ScTaPb2 (Amm2)

This crystal was derived from ScTaSn2 (Pmn21; itself made from TiSi by substitution) by replacing Sn by Pb.

Method
PBEsol: plane-wave DFT (VASP), gave the structure
r2SCAN: meta-GGA DFT (VASP), at the PBEsol geometry

Computing times, on virtual CPUs of a shared server
Method | k-points | One run
PBEsol (VASP) | 8×5×6 | 4.9 min on 1 CPU
r2SCAN (VASP) | 8×5×6 | 2.9 min on 6 CPUs
One run is the wall time to compute the 8-atom cell from scratch, at fixed geometry with those k-points, plus any analysis of its bands, orbitals and charges, which differs between methods.

The cell's proportions changed by 27% as it relaxed. The density of states is a broadened average over interpolated bands, and can be 20% or more from the value at the Fermi level itself.

Properties
Property | PBEsol | r2SCAN
Formation energy (eV/atom) | 0.156 | n/a
Volume per atom (Å³) | 22.22 | n/a
Density of states within 0.4 eV of E_F (states/eV per atom) | 0.74 | 0.65

It has no band gap in PBEsol, and the states at the Fermi level are mainly Sc d and Ta d. The machine-learned potential PET-OMat-S has no result, as it relaxes the crystal to another structure.

Stability
In PBEsol it is unstable against its elements.

Structure
The crystal is orthorhombic (Amm2). Its 8-atom cell in extended XYZ format, in Å:
8
Lattice="3.9637 0 0 0 8.6859 0 0 0 5.1642" pbc="T T T"
Sc 0 0 1.38
Sc 1.982 8.686 3.962
Pb 0 2.211 3.963
Pb 1.982 2.211 1.381
Pb 1.982 6.474 1.38
Pb 0 6.474 3.963
Ta 1.982 4.343 3.606
Ta 0 4.343 1.024